Relaxed structures: ZnS

In ZnS, one Zn atom in 27 was replaced by Co, As or Se. All runs used one cell of 54 atoms, in which the atoms and the lattice relaxed.

Co substituting for Zn in ZnS (F-43m), 1 in 27, spin-polarized, relaxed in r2SCAN:
{"group": "F-43m", "cell": {"a": 16.158}, "sites": [["Co", "4a", 0, 0, 0], ["S", "4d", 0.25, 0.25, 0.75], ["S", "16e", 0.0822, 0.0822, 0.0822], ["S", "16e", 0.0833, 0.0833, 0.4167], ["S", "24g", 0.0833, 0.25, 0.25], ["S", "48h", 0.0833, 0.0833, 0.75], ["Zn", "16e", 0.1667, 0.1667, 0.3333], ["Zn", "16e", 0.1667, 0.1667, 0.6667], ["Zn", "24f", 0, 0, 0.3333], ["Zn", "48h", 0.0001, 0.1664, 0.1664]]}

Co substituting for Zn in ZnS (F-43m), 1 in 27, spin-polarized, relaxed in PBEsol:
{"group": "F-43m", "cell": {"a": 16.049}, "sites": [["Co", "4a", 0, 0, 0], ["S", "4d", 0.25, 0.25, 0.75], ["S", "16e", 0.081, 0.081, 0.081], ["S", "16e", 0.0833, 0.0833, 0.4167], ["S", "24g", 0.0832, 0.25, 0.25], ["S", "48h", 0.0833, 0.0833, 0.7501], ["Zn", "16e", 0.1667, 0.1667, 0.6667], ["Zn", "16e", 0.1667, 0.1667, 0.3333], ["Zn", "24f", 0, 0, 0.3333], ["Zn", "48h", 0.0003, 0.1661, 0.1661]]}

As substituting for Zn in ZnS (F-43m), 1 in 27, spin-polarized, relaxed in r2SCAN:
{"group": "F-43m", "cell": {"a": 16.239}, "sites": [["As", "4a", 0, 0, 0], ["S", "4d", 0.25, 0.25, 0.75], ["S", "16e", 0.0833, 0.0833, 0.4167], ["S", "16e", 0.0908, 0.0908, 0.0908], ["S", "24g", 0.0837, 0.25, 0.25], ["S", "48h", 0.0834, 0.0834, 0.7499], ["Zn", "16e", 0.1666, 0.1666, 0.3334], ["Zn", "16e", 0.1667, 0.1667, 0.6667], ["Zn", "24f", 0, 0, 0.3334], ["Zn", "48h", 0.0007, 0.1684, 0.8316]]}

As substituting for Zn in ZnS (F-43m), 1 in 27, spin-polarized, relaxed in PBEsol:
{"group": "F-43m", "cell": {"a": 16.147}, "sites": [["As", "4a", 0, 0, 0], ["S", "4d", 0.25, 0.25, 0.75], ["S", "16e", 0.0833, 0.0833, 0.4167], ["S", "16e", 0.0898, 0.0898, 0.0898], ["S", "24g", 0.0838, 0.25, 0.25], ["S", "48h", 0.0834, 0.0834, 0.7498], ["Zn", "16e", 0.1665, 0.1665, 0.3335], ["Zn", "16e", 0.1667, 0.1667, 0.6667], ["Zn", "24f", 0, 0, 0.3336], ["Zn", "48h", 0.0012, 0.1685, 0.8315]]}

Se substituting for Zn in ZnS (F-43m), 1 in 27, relaxed in r2SCAN:
{"group": "R3m", "cell": {"a": 11.459, "c": 28.256}, "sites": [["S", "3a", 0, 0, 0.0857], ["S", "3a", 0, 0, 0.4175], ["S", "3a", 0, 0, 0.7505], ["S", "9b", 0.0882, 0.5441, 0.6357], ["S", "9b", 0.111, 0.222, 0.3062], ["S", "9b", 0.1111, 0.2222, 0.6394], ["S", "9b", 0.22, 0.11, 0.1946], ["S", "9b", 0.2218, 0.4435, 0.5278], ["S", "9b", 0.2221, 0.4442, 0.1951], ["S", "18c", 0.0011, 0.3338, 0.7511], ["Se", "3a", 0, 0, 0.9719], ["Zn", "3a", 0, 0, 0.3347], ["Zn", "3a", 0, 0, 0.6677], ["Zn", "9b", 0.108, 0.554, 0.5527], ["Zn", "9b", 0.1108, 0.2216, 0.2228], ["Zn", "9b", 0.1109, 0.2219, 0.556], ["Zn", "9b", 0.2143, 0.1071, 0.1119], ["Zn", "9b", 0.2219, 0.4438, 0.4449], ["Zn", "9b", 0.222, 0.444, 0.1118], ["Zn", "18c", 0.0056, 0.3361, 0.3358]]}

Se substituting for Zn in ZnS (F-43m), 1 in 27, relaxed in PBEsol:
{"group": "R3m", "cell": {"a": 11.386, "c": 28.078}, "sites": [["S", "3a", 0, 0, 0.0842], ["S", "3a", 0, 0, 0.4175], ["S", "3a", 0, 0, 0.7506], ["S", "9b", 0.0876, 0.5438, 0.6356], ["S", "9b", 0.1109, 0.2219, 0.3061], ["S", "9b", 0.1111, 0.2221, 0.6394], ["S", "9b", 0.2198, 0.1099, 0.1944], ["S", "9b", 0.2217, 0.4435, 0.5278], ["S", "9b", 0.2221, 0.4442, 0.1951], ["S", "18c", 0.0013, 0.3339, 0.7512], ["Se", "3a", 0, 0, 0.9717], ["Zn", "3a", 0, 0, 0.3347], ["Zn", "3a", 0, 0, 0.6678], ["Zn", "9b", 0.1082, 0.5541, 0.5528], ["Zn", "9b", 0.1108, 0.2217, 0.2228], ["Zn", "9b", 0.1109, 0.2218, 0.556], ["Zn", "9b", 0.2136, 0.1068, 0.1119], ["Zn", "9b", 0.2219, 0.4437, 0.4449], ["Zn", "9b", 0.222, 0.4441, 0.1118], ["Zn", "18c", 0.0056, 0.3361, 0.3359]]}
